Relaxed structures: MoReS4

Sheets with different numbers of (100) layers were taken from layered MoReS4, stacked as in the bulk. Indices refer to the conventional cell of the ordered crystal (Pmma). On the hexagonal axes of the simpler crystal in which Mo and Re aren't told apart, (100) is of the type {0001}. Each sheet stands free in vacuum, and its atoms and in-plane lattice relaxed.

A sheet of MoReS4 (Pmma), 1 layer, relaxed in PBE+D3(BJ) (GPAW):
6
Lattice="3.0971 0 0 0 5.488 0 0 0 16.2754" pbc="T T F"
S 0 3.673 6.483
S 1.549 0.915 6.629
Re 0 1.971 8.138
Mo 1.549 4.469 8.138
S 1.549 0.915 9.646
S 0 3.673 9.793

A sheet of MoReS4 (Pmma), 2 layers, relaxed in PBE+D3(BJ) (GPAW):
12
Lattice="3.1042 0 0 0 5.4551 0 0 0 22.3044" pbc="T T F"
S 0 3.635 6.48
S 1.552 0.903 6.614
Re 0 1.932 8.132
Mo 1.552 4.439 8.125
S 1.552 0.898 9.653
S 0 3.638 9.778
S 0 1.817 12.527
S 1.552 4.557 12.651
Mo 1.552 1.016 14.18
Re 0 3.523 14.172
S 1.552 4.552 15.69
S 0 1.82 15.824
